Relaxed structures: InSbTe3

Sheets with different numbers of (100) layers were taken from layered InSbTe3, stacked as in the bulk. Indices refer to the conventional cell of the ordered crystal (C2/m). Each sheet stands free in vacuum, and its atoms and in-plane lattice relaxed.

InSbTe3 (C2/m), relaxed in PBE+D3(BJ) (VASP):
{"group": "C2/m", "cell": {"a": 19.834, "b": 4.29, "c": 7.309, "beta": 97.88}, "sites": [["In", "4i", 0.1508, 0, 0.55], ["Sb", "4i", 0.1513, 0.5, 0.0518], ["Te", "4i", 0.067, 0, 0.8569], ["Te", "4i", 0.0679, 0.5, 0.3562], ["Te", "4i", 0.248, 0.5, 0.7375]]}

A sheet of InSbTe3 (C2/m), 1 layer, relaxed in PBE+D3(BJ) (VASP):
10
Lattice="7.235 0 0 0 4.2586 0 0 0 20.2055" pbc="T T F"
Te 6.036 0 6.479
Te 2.398 2.129 6.503
In 3.578 0 8.118
Sb 7.217 2.129 8.152
Te 1.222 0 10.141
Te 4.663 2.129 10.064
Sb 5.903 0 12.054
In 2.307 2.129 12.087
Te 3.487 0 13.702
Te 7.084 2.129 13.727

A sheet of InSbTe3 (C2/m), 2 layers, relaxed in PBE+D3(BJ) (VASP):
20
Lattice="7.2599 0 0 0 4.2721 0 0 0 30.0541" pbc="T T F"
Te 6.067 0 6.437
Te 2.421 2.136 6.467
In 3.606 0 8.082
Sb 7.255 2.136 8.097
Te 4.698 2.136 10.018
Te 1.238 0 10.09
Sb 5.951 0 12.001
In 2.332 2.136 12.014
Te 3.514 0 13.645
Te 7.137 2.136 13.672
Te 1.037 0 16.41
Te 4.674 2.136 16.383
In 2.219 2.136 18.04
Sb 5.86 0 18.053
Te 3.313 0 19.964
Te 7.113 2.136 20.036
In 0.945 0 21.972
Sb 4.555 2.136 21.958
Te 5.744 0 23.617
Te 2.13 2.136 23.587
